Relaxed structures: CdSe

In CdSe, one Cd atom in 27 was replaced by Zr or Ta. All runs used one cell of 54 atoms, in which the atoms and the lattice relaxed.

CdSe (Fm-3m), relaxed in r2SCAN+rVV10+SOC (our DFT code):
{"group": "Fm-3m", "cell": {"a": 5.655}, "sites": [["Cd", "4a", 0, 0, 0], ["Se", "4b", 0, 0, 0.5]]}

CdSe (Fm-3m), relaxed in PBEsol0 (VASP):
{"group": "Fm-3m", "cell": {"a": 5.614}, "sites": [["Cd", "4a", 0, 0, 0], ["Se", "4b", 0, 0, 0.5]]}

Zr substituting for Cd in CdSe (Fm-3m), 1 in 27, relaxed in r2SCAN (our DFT code):
{"group": "Fm-3m", "cell": {"a": 17.088}, "sites": [["Cd", "24e", 0, 0, 0.3359], ["Cd", "32f", 0.167, 0.167, 0.333], ["Cd", "48h", 0, 0.1688, 0.1688], ["Se", "4b", 0, 0, 0.5], ["Se", "24e", 0, 0, 0.1599], ["Se", "32f", 0.1658, 0.1658, 0.1658], ["Se", "48i", 0, 0.1657, 0.3343], ["Zr", "4a", 0, 0, 0]]}

Zr substituting for Cd in CdSe (Fm-3m), 1 in 27, relaxed in PBEsol (our DFT code):
{"group": "Fm-3m", "cell": {"a": 16.911}, "sites": [["Cd", "24e", 0, 0, 0.3356], ["Cd", "32f", 0.1669, 0.1669, 0.3331], ["Cd", "48h", 0, 0.1686, 0.1686], ["Se", "4b", 0, 0, 0.5], ["Se", "24e", 0, 0, 0.1606], ["Se", "32f", 0.1657, 0.1657, 0.1657], ["Se", "48i", 0, 0.1657, 0.3343], ["Zr", "4a", 0, 0, 0]]}

Zr substituting for Cd in CdSe (Fm-3m), 1 in 27, relaxed in r2SCAN+rVV10+SOC (our DFT code):
{"group": "Fm-3m", "cell": {"a": 16.992}, "sites": [["Cd", "24e", 0, 0, 0.3357], ["Cd", "32f", 0.167, 0.167, 0.333], ["Cd", "48h", 0, 0.1688, 0.1688], ["Se", "4b", 0, 0, 0.5], ["Se", "24e", 0, 0, 0.1604], ["Se", "32f", 0.1658, 0.1658, 0.1658], ["Se", "48i", 0, 0.1657, 0.3343], ["Zr", "4a", 0, 0, 0]]}

Zr substituting for Cd in CdSe (Fm-3m), 1 in 27, relaxed in HSE06 (our DFT code):
{"group": "Fm-3m", "cell": {"a": 17.109}, "sites": [["Cd", "24e", 0, 0, 0.3361], ["Cd", "32f", 0.167, 0.167, 0.333], ["Cd", "48h", 0, 0.1686, 0.1686], ["Se", "4b", 0, 0, 0.5], ["Se", "24e", 0, 0, 0.1593], ["Se", "32f", 0.1658, 0.1658, 0.1658], ["Se", "48i", 0, 0.1656, 0.3344], ["Zr", "4a", 0, 0, 0]]}

Zr substituting for Cd in CdSe (Fm-3m), 1 in 27, relaxed in PBEsol0 (VASP):
{"group": "Fm-3m", "cell": {"a": 16.878}, "sites": [["Cd", "24e", 0, 0, 0.3356], ["Cd", "32f", 0.167, 0.167, 0.333], ["Cd", "48h", 0, 0.1686, 0.1686], ["Se", "4b", 0, 0, 0.5], ["Se", "24e", 0, 0, 0.1602], ["Se", "32f", 0.1658, 0.1658, 0.1658], ["Se", "48i", 0, 0.1657, 0.3343], ["Zr", "4a", 0, 0, 0]]}

Ta substituting for Cd in CdSe (Fm-3m), 1 in 27, relaxed in r2SCAN (our DFT code):
{"group": "Fm-3m", "cell": {"a": 17.079}, "sites": [["Cd", "24e", 0, 0, 0.3367], ["Cd", "32f", 0.167, 0.167, 0.333], ["Cd", "48h", 0, 0.1687, 0.1687], ["Se", "4b", 0, 0, 0.5], ["Se", "24e", 0, 0, 0.1541], ["Se", "32f", 0.1658, 0.1658, 0.1658], ["Se", "48i", 0, 0.1656, 0.3344], ["Ta", "4a", 0, 0, 0]]}

Ta substituting for Cd in CdSe (Fm-3m), 1 in 27, relaxed in PBEsol (our DFT code):
{"group": "Fm-3m", "cell": {"a": 16.907}, "sites": [["Cd", "24e", 0, 0, 0.3365], ["Cd", "32f", 0.1669, 0.1669, 0.3331], ["Cd", "48h", 0, 0.1689, 0.1689], ["Se", "4b", 0, 0, 0.5], ["Se", "24e", 0, 0, 0.1545], ["Se", "32f", 0.1656, 0.1656, 0.1656], ["Se", "48i", 0, 0.1655, 0.3345], ["Ta", "4a", 0, 0, 0]]}

Ta substituting for Cd in CdSe (Fm-3m), 1 in 27, relaxed in r2SCAN+rVV10+SOC (our DFT code):
{"group": "Fm-3m", "cell": {"a": 16.979}, "sites": [["Cd", "24e", 0, 0, 0.3362], ["Cd", "32f", 0.167, 0.167, 0.333], ["Cd", "48h", 0, 0.1687, 0.1687], ["Se", "4b", 0, 0, 0.5], ["Se", "24e", 0, 0, 0.1549], ["Se", "32f", 0.1658, 0.1658, 0.1658], ["Se", "48i", 0, 0.1656, 0.3344], ["Ta", "4a", 0, 0, 0]]}
